Relaxed structures: NbW3Se8

Hydrostatic pressure was applied to NbW3Se8. The atoms and the lattice relaxed at each pressure.

NbW3Se8 (Imm2), at 2 GPa, relaxed in PBE+D3(BJ) (VASP):
{"group": "Imm2", "cell": {"a": 3.294, "b": 24.802, "c": 5.706}, "sites": [["Nb", "2b", 0, 0.5, 0.3262], ["Se", "4d", 0, 0.0695, 0.664], ["Se", "4d", 0, 0.1825, 0.3332], ["Se", "4d", 0, 0.3175, 0.3333], ["Se", "4d", 0, 0.4329, 0.6696], ["W", "2a", 0, 0, 0.3405], ["W", "4d", 0, 0.25, 0.6666]]}

NbW3Se8 (Imm2), at 4 GPa, relaxed in PBE+D3(BJ) (VASP):
{"group": "Imm2", "cell": {"a": 3.274, "b": 24.441, "c": 5.671}, "sites": [["Nb", "2b", 0, 0.5, 0.3272], ["Se", "4d", 0, 0.0704, 0.6639], ["Se", "4d", 0, 0.1814, 0.3333], ["Se", "4d", 0, 0.3186, 0.3334], ["Se", "4d", 0, 0.4317, 0.6694], ["W", "2a", 0, 0, 0.3392], ["W", "4d", 0, 0.25, 0.6667]]}

NbW3Se8 (Imm2), at 6 GPa, relaxed in PBE+D3(BJ) (VASP):
{"group": "Imm2", "cell": {"a": 3.255, "b": 24.168, "c": 5.64}, "sites": [["Nb", "2b", 0, 0.5, 0.3282], ["Se", "4d", 0, 0.0711, 0.6639], ["Se", "4d", 0, 0.1805, 0.3334], ["Se", "4d", 0, 0.3195, 0.3335], ["Se", "4d", 0, 0.4308, 0.6693], ["W", "2a", 0, 0, 0.3382], ["W", "4d", 0, 0.25, 0.6667]]}
